Y3Pt2Ni3 (P-62m)

Y3Pt2Ni3 was built from Y3Pt2Au3 (P-62m) by replacing Au by Ni.

VASP relaxed the cell in r2SCAN, with PBE PAW potentials (Ni, Y_sv, Pt), a 450 eV cutoff, Gaussian smearing of 0.1 eV. That geometry also served for the hybrid HSE06 (VASP) and RPA@r2SCAN (VASP). A copy was also relaxed with PBEsol (VASP).

Computing times, on virtual CPUs of a shared Intel Xeon server
Method | k-points | One run
r2SCAN (VASP) | 6×6×10 | not given
r2SCAN (GPAW) | 6×6×10 | 3.6 min on 8 CPUs
PBEsol (VASP) | 6×6×10 | not given
TPSS (VASP) | 6×6×10 | not given
HSE06 (VASP) | 6×6×8 | not given
RPA@r2SCAN (VASP) | n/a | not given
PBEsol+DMFT (w2dynamics) | 10×8×8 | not given
One run is the wall time to compute the 8-atom cell from scratch, at fixed geometry with those k-points, plus any analysis of its bands, orbitals and charges, which differs between methods. HSE06 (VASP) takes its exact exchange from every second k-point along each axis. The RPA's time for a cell covers about twenty starts of its program, on the primitive cell and several k-meshes, which count as one run. DMFT's k-points and times are for primitive cells, which can have fewer atoms, and one run covers its bands and all the iterations of its loop.

The properties listed below are for a state with no moment on Ni. The RPA's numerical error is about 5 meV per atom in a crystal with a clear gap and 15 in one without, or at times three times that, so it doesn't resolve smaller differences. Its formation energies count from magnetic elements whose own energies can be 0.1 to 0.2 eV per atom off. HSE06 tends to make a metal's bands too wide and its moments too large, so a GGA is often nearer to measurement. The density of states is a broadened average over interpolated bands, and can be 20% or more from the value at the Fermi level itself.

data_Y3Pt2Ni3
_symmetry_space_group_name_H-M 'P-62m'
_symmetry_Int_Tables_number 189
_cell_length_a 6.54
_cell_length_b 6.54
_cell_length_c 3.978
_cell_angle_alpha 90
_cell_angle_beta 90
_cell_angle_gamma 120
loop_
_atom_site_label
_atom_site_fract_x
_atom_site_fract_y
_atom_site_fract_z
Y1 0 0.657 0
Pt1 0.3333 0.6667 0.5
Ni1 0 0.2171 0.5

At 0 K, the machine-learned potential SevenNet-0 finds no imaginary vibration in a supercell of 64 atoms.

Method | Formation energy (eV/atom) | Volume per atom (Å³) | Density of states at E_F (states/eV per atom)
r2SCAN | −0.762 | 18.42 | 0.43
HSE06 | n/a | n/a | 0.26
PBEsol | −0.715 | 17.92 | 0.48
RPA@r2SCAN | −0.721 | n/a | n/a

It has no band gap in r2SCAN. It has none in HSE06 either. Dynamical mean-field theory (PBEsol+DMFT in w2dynamics; U = 8.5 eV and J = 0.93 eV on Ni d) describes the paramagnet at 600 K. Such results depend on U and J. The paramagnet is a Fermi liquid. It has a mass enhancement of 1.2 and no large unscreened d moment.